Relaxed structures: Ti3Sn

In Ti3Sn, one Sn atom in 6 was replaced by Cu or Au. All runs used one cell of 24 atoms, in which the atoms and the lattice relaxed.

Cu substituting for Sn in Ti3Sn (P63/mmc), 1 in 6, relaxed in r2SCAN:
{"group": "R32", "cell": {"a": 10.116, "c": 14.197}, "sites": [["Cu", "3a", 0, 0, 0], ["Sn", "6c", 0, 0, 0.3337], ["Sn", "9e", 0, 0.3329, 0.5], ["Ti", "9d", 0, 0.5036, 0], ["Ti", "9e", 0, 0.8283, 0.5], ["Ti", "18f", 0.0001, 0.8363, 0.1637], ["Ti", "18f", 0.0057, 0.5022, 0.6662]]}

Cu substituting for Sn in Ti3Sn (P63/mmc), 1 in 6, relaxed in PBEsol:
{"group": "R32", "cell": {"a": 10.02, "c": 14.078}, "sites": [["Cu", "3a", 0, 0, 0], ["Sn", "6c", 0, 0, 0.3344], ["Sn", "9e", 0, 0.3327, 0.5], ["Ti", "9d", 0, 0.5041, 0], ["Ti", "9e", 0, 0.8266, 0.5], ["Ti", "18f", 0.0001, 0.8359, 0.8361], ["Ti", "18f", 0.006, 0.5031, 0.6661]]}

Cu substituting for Sn in Ti3Sn (P63/mmc), 1 in 6, relaxed in r2SCAN+SOC:
{"group": "R32", "cell": {"a": 10.115, "c": 14.195}, "sites": [["Cu", "3a", 0, 0, 0], ["Sn", "6c", 0, 0, 0.3338], ["Sn", "9e", 0, 0.3331, 0.5], ["Ti", "9d", 0, 0.5028, 0], ["Ti", "9e", 0, 0.8283, 0.5], ["Ti", "18f", 0.0003, 0.8364, 0.1639], ["Ti", "18f", 0.0057, 0.5023, 0.6662]]}

Cu substituting for Sn in Ti3Sn (P63/mmc), 1 in 6, relaxed in HSE06:
{"group": "R32", "cell": {"a": 10.087, "c": 14.163}, "sites": [["Cu", "3a", 0, 0, 0], ["Sn", "6c", 0, 0, 0.3337], ["Sn", "9e", 0, 0.3333, 0.5], ["Ti", "9d", 0, 0.5019, 0], ["Ti", "9e", 0, 0.8294, 0.5], ["Ti", "18f", 0.0007, 0.837, 0.1641], ["Ti", "18f", 0.0044, 0.501, 0.6662]]}

Au substituting for Sn in Ti3Sn (P63/mmc), 1 in 6, relaxed in r2SCAN:
{"group": "R32", "cell": {"a": 10.139, "c": 14.272}, "sites": [["Au", "3a", 0, 0, 0], ["Sn", "6c", 0, 0, 0.3338], ["Sn", "9e", 0, 0.3332, 0.5], ["Ti", "9d", 0, 0.5035, 0], ["Ti", "9e", 0, 0.8298, 0.5], ["Ti", "18f", 0.0002, 0.8342, 0.8338], ["Ti", "18f", 0.0021, 0.5003, 0.6666]]}

Au substituting for Sn in Ti3Sn (P63/mmc), 1 in 6, relaxed in PBEsol:
{"group": "R32", "cell": {"a": 10.044, "c": 14.145}, "sites": [["Au", "3a", 0, 0, 0], ["Sn", "6c", 0, 0, 0.3342], ["Sn", "9e", 0, 0.3331, 0.5], ["Ti", "9d", 0, 0.5041, 0], ["Ti", "9e", 0, 0.8285, 0.5], ["Ti", "18f", 0.0003, 0.8337, 0.8338], ["Ti", "18f", 0.0021, 0.5011, 0.6665]]}

Au substituting for Sn in Ti3Sn (P63/mmc), 1 in 6, relaxed in r2SCAN+SOC:
{"group": "R32", "cell": {"a": 10.132, "c": 14.271}, "sites": [["Au", "3a", 0, 0, 0], ["Sn", "6c", 0, 0, 0.3339], ["Sn", "9e", 0, 0.3333, 0.5], ["Ti", "9d", 0, 0.5028, 0], ["Ti", "9e", 0, 0.8297, 0.5], ["Ti", "18f", 0.0002, 0.8344, 0.8338], ["Ti", "18f", 0.0024, 0.5006, 0.6666]]}

Au substituting for Sn in Ti3Sn (P63/mmc), 1 in 6, relaxed in HSE06:
{"group": "R32", "cell": {"a": 10.1, "c": 14.237}, "sites": [["Au", "3a", 0, 0, 0], ["Sn", "6c", 0, 0, 0.3337], ["Sn", "9e", 0, 0.3336, 0.5], ["Ti", "9d", 0, 0.5021, 0], ["Ti", "9e", 0, 0.8306, 0.5], ["Ti", "18f", 0.0003, 0.8353, 0.1664], ["Ti", "18f", 0.0015, 0.4992, 0.6666]]}
